Relaxed structures: ZrTi2Sn2Se10

Sheets with different numbers of layers were taken from layered ZrTi2Sn2Se10, stacked as in the bulk. Each sheet stands free in vacuum, and its atoms and in-plane lattice relaxed.

ZrTi2Sn2Se10 (C2/m), relaxed in rVV10:
{"group": "C2/m", "cell": {"a": 13.808, "b": 3.775, "c": 14.595, "beta": 93.29}, "sites": [["Se", "4i", 0.0297, 0, 0.1844], ["Se", "4i", 0.0589, 0.5, 0.63], ["Se", "4i", 0.1394, 0.5, 0.9869], ["Se", "4i", 0.1601, 0, 0.4118], ["Se", "4i", 0.231, 0, 0.7948], ["Sn", "4i", 0.1966, 0, 0.6024], ["Ti", "4i", 0.1037, 0.5, 0.8126], ["Zr", "2a", 0, 0, 0]]}

A sheet of ZrTi2Sn2Se10 (C2/m), 1 layer, relaxed in r2SCAN+D3(BJ):
15
Lattice="16.2821 -0.0038 0 -0.4224 3.6883 0 0 0 16.2673" pbc="T T F"
Se 8.573 0.982 6.534
Se 15.021 1.72 6.513
Se 11.696 3.208 6.534
Se 2.243 0.257 6.72
Se 4.973 2.438 6.666
Ti 12.956 1.484 7.959
Zr 0 0 8.134
Sn 6.387 0.731 8.145
Sn 9.473 2.953 8.122
Ti 2.903 2.201 8.308
Se 13.617 3.428 9.547
Se 10.886 1.247 9.601
Se 4.164 0.477 9.734
Se 7.287 2.703 9.734
Se 0.838 1.964 9.755

A sheet of ZrTi2Sn2Se10 (C2/m), 1 layer, relaxed in rVV10:
15
Lattice="16.5399 0.0007 0 -0.428 3.7378 0 0 0 16.2673" pbc="T T F"
Se 11.912 3.258 6.447
Se 8.705 0.997 6.484
Se 15.318 1.754 6.455
Se 4.981 2.464 6.681
Se 2.293 0.263 6.756
Ti 13.2 1.512 7.85
Zr 0 0 8.134
Sn 6.484 0.743 8.141
Sn 9.627 2.996 8.126
Ti 2.912 2.227 8.417
Se 13.819 3.476 9.511
Se 11.131 1.275 9.586
Se 4.2 0.481 9.82
Se 0.793 1.984 9.812
Se 7.407 2.742 9.784

A sheet of ZrTi2Sn2Se10 (C2/m), 2 layers, relaxed in r2SCAN+D3(BJ):
30
Lattice="16.2772 -0.0039 0 -0.4223 3.6875 0 0 0 22.3642" pbc="T T F"
Se 8.584 0.983 6.471
Se 14.989 1.716 6.49
Se 11.712 3.209 6.53
Se 4.966 2.437 6.606
Se 2.239 0.256 6.672
Ti 12.949 1.483 7.997
Zr 0.001 0 8.082
Sn 6.393 0.732 8.068
Sn 9.482 2.954 8.061
Ti 2.899 2.2 8.267
Se 10.858 1.243 9.58
Se 13.638 3.43 9.552
Se 4.169 0.477 9.677
Se 0.84 1.964 9.702
Se 7.28 2.702 9.662
Se 2.094 0.24 12.663
Se 15.042 1.723 12.687
Se 11.509 3.186 12.702
Se 8.353 0.957 12.784
Se 5.151 2.458 12.812
Ti 0.035 0.004 14.098
Sn 12.819 1.468 14.296
Zr 2.933 2.204 14.283
Sn 9.307 2.934 14.303
Ti 6.262 0.717 14.367
Se 0.695 1.948 15.692
Se 7.078 2.678 15.834
Se 13.823 3.451 15.758
Se 4.222 0.484 15.874
Se 10.627 1.217 15.893

A sheet of ZrTi2Sn2Se10 (C2/m), 2 layers, relaxed in rVV10:
30
Lattice="16.5594 0.0014 0 -0.4284 3.7408 0 0 0 22.3642" pbc="T T F"
Se 15.273 1.749 6.442
Se 8.746 1.002 6.455
Se 11.942 3.262 6.51
Se 5.001 2.468 6.608
Se 2.286 0.262 6.67
Ti 13.215 1.513 7.963
Zr 0.011 0.001 8.059
Sn 6.505 0.745 8.069
Sn 9.66 3.001 8.106
Ti 2.921 2.229 8.331
Se 11.112 1.272 9.631
Se 13.897 3.486 9.561
Se 4.197 0.481 9.739
Se 0.812 1.988 9.731
Se 7.393 2.742 9.736
Se 2.174 0.249 12.633
Se 15.348 1.758 12.625
Se 11.723 3.237 12.629
Se 8.434 0.966 12.733
Se 5.22 2.493 12.803
Ti 0.065 0.007 14.033
Sn 13.04 1.493 14.295
Zr 2.975 2.236 14.306
Sn 9.457 2.978 14.259
Ti 6.33 0.725 14.401
Se 0.7 1.975 15.695
Se 14.116 3.511 15.756
Se 4.272 0.489 15.922
Se 10.8 1.237 15.91
Se 7.175 2.717 15.854
